Relaxed structures: La4GeSb

The outermost plane of Sb on both faces of a (001) film of La4GeSb was replaced by P, As or Bi. The film has 12 atoms in its cell. They relaxed, at the in-plane lattice that an earlier step gave it.

A (001) film of La4GeSb, about 9 Å thick (on the ordered crystal's own axes), relaxed in PBEsol:
12
Lattice="6.4751 0 0 0 6.6011 0 0 0 20.8498" pbc="T T F"
Sb 1.262 1.65 6.957
La 0.928 4.951 7.39
La 4.156 0.116 8.171
La 4.156 3.185 8.171
La 0.563 1.65 10.028
Ge 5.945 4.951 10.046
Ge 3.646 1.65 10.804
La 2.553 4.951 10.821
La 5.435 3.416 12.679
La 5.435 6.486 12.679
La 2.188 1.65 13.46
Sb 1.855 4.951 13.892

A (001) film of La4GeSb, about 9 Å thick (on the ordered crystal's own axes), relaxed in r2SCAN:
12
Lattice="6.4751 0 0 0 6.6011 0 0 0 20.8498" pbc="T T F"
Sb 1.194 1.65 6.833
La 0.936 4.951 7.241
La 4.141 0.084 8.085
La 4.141 3.217 8.085
La 0.59 1.65 9.969
Ge 5.991 4.951 10.012
Ge 3.601 1.65 10.838
La 2.526 4.951 10.881
La 5.45 3.384 12.765
La 5.45 6.517 12.765
La 2.18 1.65 13.609
Sb 1.923 4.951 14.016

A (001) film of La4GeSb, about 9 Å thick (on the ordered crystal's own axes), with P for the outermost Sb, relaxed in PBEsol:
12
Lattice="6.4751 0 0 0 6.6011 0 0 0 19.9347" pbc="T T F"
P 1.779 1.65 6.749
La 1.04 4.951 6.91
La 4.006 0.087 7.775
La 4.006 3.213 7.775
La 0.626 1.65 9.313
Ge 6.017 4.951 9.508
Ge 3.575 1.65 10.426
La 2.49 4.951 10.622
La 5.586 3.388 12.16
La 5.586 6.514 12.16
La 2.077 1.65 13.025
P 1.337 4.951 13.185

A (001) film of La4GeSb, about 9 Å thick (on the ordered crystal's own axes), with P for the outermost Sb, relaxed in r2SCAN:
12
Lattice="6.4751 0 0 0 6.6011 0 0 0 19.9347" pbc="T T F"
P 1.805 1.65 6.631
La 1.103 4.951 6.746
La 4.028 0.047 7.706
La 4.028 3.254 7.706
La 0.645 1.65 9.236
Ge 6.108 4.951 9.477
Ge 3.484 1.65 10.458
La 2.471 4.951 10.699
La 5.564 3.348 12.228
La 5.564 6.554 12.228
La 2.013 1.65 13.189
P 1.312 4.951 13.304

A (001) film of La4GeSb, about 9 Å thick (on the ordered crystal's own axes), with As for the outermost Sb, relaxed in PBEsol:
12
Lattice="6.4751 0 0 0 6.6011 0 0 0 19.9347" pbc="T T F"
As 1.643 1.65 6.662
La 1.008 4.951 6.911
La 4.055 0.101 7.765
La 4.055 3.199 7.765
La 0.609 1.65 9.392
Ge 5.987 4.951 9.526
Ge 3.605 1.65 10.409
La 2.508 4.951 10.543
La 5.537 3.402 12.17
La 5.537 6.5 12.17
La 2.109 1.65 13.024
As 1.473 4.951 13.273

A (001) film of La4GeSb, about 9 Å thick (on the ordered crystal's own axes), with As for the outermost Sb, relaxed in r2SCAN:
12
Lattice="6.4751 0 0 0 6.6011 0 0 0 19.9347" pbc="T T F"
As 1.588 1.65 6.553
La 1.057 4.951 6.74
La 4.076 0.053 7.667
La 4.076 3.248 7.667
La 0.622 1.65 9.338
Ge 6.061 4.951 9.494
Ge 3.53 1.65 10.44
La 2.494 4.951 10.597
La 5.515 3.353 12.267
La 5.515 6.548 12.267
La 2.059 1.65 13.195
As 1.529 4.951 13.382

A (001) film of La4GeSb, about 9 Å thick (on the ordered crystal's own axes), with Bi for the outermost Sb, relaxed in PBEsol:
12
Lattice="6.4751 0 0 0 6.6011 0 0 0 19.9347" pbc="T T F"
Bi 1.136 1.65 6.402
La 0.9 4.951 6.95
La 4.17 0.113 7.713
La 4.17 3.188 7.713
La 0.564 1.65 9.593
Ge 5.935 4.951 9.604
Ge 3.656 1.65 10.331
La 2.552 4.951 10.341
La 5.422 3.414 12.222
La 5.422 6.488 12.222
La 2.216 1.65 12.984
Bi 1.98 4.951 13.533

A (001) film of La4GeSb, about 9 Å thick (on the ordered crystal's own axes), with Bi for the outermost Sb, relaxed in r2SCAN:
12
Lattice="6.4751 0 0 0 6.6011 0 0 0 19.9347" pbc="T T F"
Bi 1.083 1.65 6.286
La 0.896 4.951 6.822
La 4.142 0.091 7.639
La 4.142 3.21 7.639
La 0.6 1.65 9.546
Ge 5.962 4.951 9.575
Ge 3.63 1.65 10.36
La 2.516 4.951 10.389
La 5.45 3.392 12.295
La 5.45 6.51 12.295
La 2.22 1.65 13.113
Bi 2.033 4.951 13.649
